Relaxed structures: SnSi4

In SnSi4, a fraction x of the Si atoms was replaced by Ge. Every composition used one cell of 10 atoms with 8 of these sites, and the atoms and the lattice relaxed.

SnSi4 (C2/m), relaxed in HSE06:
{"group": "C2/m", "cell": {"a": 13.261, "b": 3.992, "c": 9.79, "beta": 119.21}, "sites": [["Si", "4i", 0.0074, 0, 0.8837], ["Si", "4i", 0.0811, 0.5, 0.2602], ["Si", "4i", 0.0898, 0.5, 0.5053], ["Si", "4i", 0.2011, 0, 0.934], ["Sn", "4i", 0.2036, 0, 0.6709]]}

SnSi4 (C2/m), relaxed in HSEsol:
{"group": "C2/m", "cell": {"a": 13.187, "b": 3.971, "c": 9.736, "beta": 119.22}, "sites": [["Si", "4i", 0.0072, 0, 0.8836], ["Si", "4i", 0.0813, 0.5, 0.2603], ["Si", "4i", 0.09, 0.5, 0.5056], ["Si", "4i", 0.2011, 0, 0.9339], ["Sn", "4i", 0.2036, 0, 0.671]]}

Sn2Si7Ge (Cm), relaxed in HSE06:
{"group": "Cm", "cell": {"a": 13.328, "b": 4.008, "c": 9.835, "beta": 119.27}, "sites": [["Ge", "2a", 0.0075, 0, 0.8837], ["Si", "2a", 0.0817, 0.5, 0.2627], ["Si", "2a", 0.0894, 0.5, 0.5062], ["Si", "2a", 0.2043, 0, 0.9346], ["Si", "2a", 0.2999, 0.5, 0.067], ["Si", "2a", 0.4093, 0, 0.4922], ["Si", "2a", 0.416, 0, 0.7347], ["Si", "2a", 0.4933, 0.5, 0.1207], ["Sn", "2a", 0.2029, 0, 0.6702], ["Sn", "2a", 0.2957, 0.5, 0.3281]]}

Sn2Si7Ge (Cm), relaxed in HSEsol:
{"group": "Cm", "cell": {"a": 13.247, "b": 3.985, "c": 9.775, "beta": 119.28}, "sites": [["Ge", "2a", 0.0074, 0, 0.8836], ["Si", "2a", 0.0819, 0.5, 0.2625], ["Si", "2a", 0.0896, 0.5, 0.5064], ["Si", "2a", 0.204, 0, 0.9344], ["Si", "2a", 0.2998, 0.5, 0.067], ["Si", "2a", 0.4092, 0, 0.4921], ["Si", "2a", 0.416, 0, 0.7351], ["Si", "2a", 0.4934, 0.5, 0.1204], ["Sn", "2a", 0.203, 0, 0.6703], ["Sn", "2a", 0.2957, 0.5, 0.3281]]}

SnSi2Ge2 (Cm), relaxed in HSE06:
{"group": "Cm", "cell": {"a": 13.488, "b": 4.061, "c": 9.957, "beta": 119.27}, "sites": [["Ge", "2a", 0.0065, 0, 0.883], ["Ge", "2a", 0.0823, 0.5, 0.2626], ["Ge", "2a", 0.2983, 0.5, 0.0642], ["Ge", "2a", 0.4106, 0, 0.495], ["Si", "2a", 0.093, 0.5, 0.5106], ["Si", "2a", 0.2003, 0, 0.9295], ["Si", "2a", 0.4152, 0, 0.7386], ["Si", "2a", 0.4933, 0.5, 0.1175], ["Sn", "2a", 0.2032, 0, 0.6708], ["Sn", "2a", 0.2971, 0.5, 0.3283]]}

SnSi2Ge2 (Cm), relaxed in HSEsol:
{"group": "Cm", "cell": {"a": 13.387, "b": 4.031, "c": 9.883, "beta": 119.28}, "sites": [["Ge", "2a", 0.0065, 0, 0.883], ["Ge", "2a", 0.0823, 0.5, 0.2623], ["Ge", "2a", 0.2984, 0.5, 0.0644], ["Ge", "2a", 0.4105, 0, 0.4948], ["Si", "2a", 0.093, 0.5, 0.5104], ["Si", "2a", 0.2003, 0, 0.9297], ["Si", "2a", 0.4153, 0, 0.7387], ["Si", "2a", 0.4934, 0.5, 0.1175], ["Sn", "2a", 0.2033, 0, 0.6709], ["Sn", "2a", 0.297, 0.5, 0.3283]]}

SnSiGe3 (C2/m), relaxed in PBEsol:
{"group": "C2/m", "cell": {"a": 13.563, "b": 4.094, "c": 10.015, "beta": 119.18}, "sites": [["Ge", "4i", 0.0819, 0.5, 0.2548], ["Ge", "4i", 0.092, 0.5, 0.5062], ["Ge", "4i", 0.1985, 0, 0.9318], ["Si", "4i", 0.0065, 0, 0.8865], ["Sn", "4i", 0.2027, 0, 0.6713]]}

SnSiGe3 (C2/m), relaxed in HSE06:
{"group": "C2/m", "cell": {"a": 13.592, "b": 4.101, "c": 10.038, "beta": 119.21}, "sites": [["Ge", "4i", 0.0825, 0.5, 0.2557], ["Ge", "4i", 0.0922, 0.5, 0.5069], ["Ge", "4i", 0.1985, 0, 0.9316], ["Si", "4i", 0.0064, 0, 0.8862], ["Sn", "4i", 0.2025, 0, 0.6713]]}

SnSiGe3 (C2/m), relaxed in HSEsol:
{"group": "C2/m", "cell": {"a": 13.479, "b": 4.067, "c": 9.955, "beta": 119.21}, "sites": [["Ge", "4i", 0.0825, 0.5, 0.256], ["Ge", "4i", 0.0922, 0.5, 0.507], ["Ge", "4i", 0.1987, 0, 0.9316], ["Si", "4i", 0.0064, 0, 0.8859], ["Sn", "4i", 0.2027, 0, 0.6715]]}

SnGe4 (C2/m), relaxed in HSE06:
{"group": "C2/m", "cell": {"a": 13.75, "b": 4.143, "c": 10.151, "beta": 119.35}, "sites": [["Ge", "4i", 0.0057, 0, 0.8816], ["Ge", "4i", 0.0863, 0.5, 0.264], ["Ge", "4i", 0.0927, 0.5, 0.5107], ["Ge", "4i", 0.2009, 0, 0.9311], ["Sn", "4i", 0.2024, 0, 0.6715]]}

SnGe4 (C2/m), relaxed in HSEsol:
{"group": "C2/m", "cell": {"a": 13.621, "b": 4.102, "c": 10.056, "beta": 119.33}, "sites": [["Ge", "4i", 0.0057, 0, 0.8817], ["Ge", "4i", 0.0861, 0.5, 0.2638], ["Ge", "4i", 0.0927, 0.5, 0.5105], ["Ge", "4i", 0.2009, 0, 0.9312], ["Sn", "4i", 0.2025, 0, 0.6717]]}
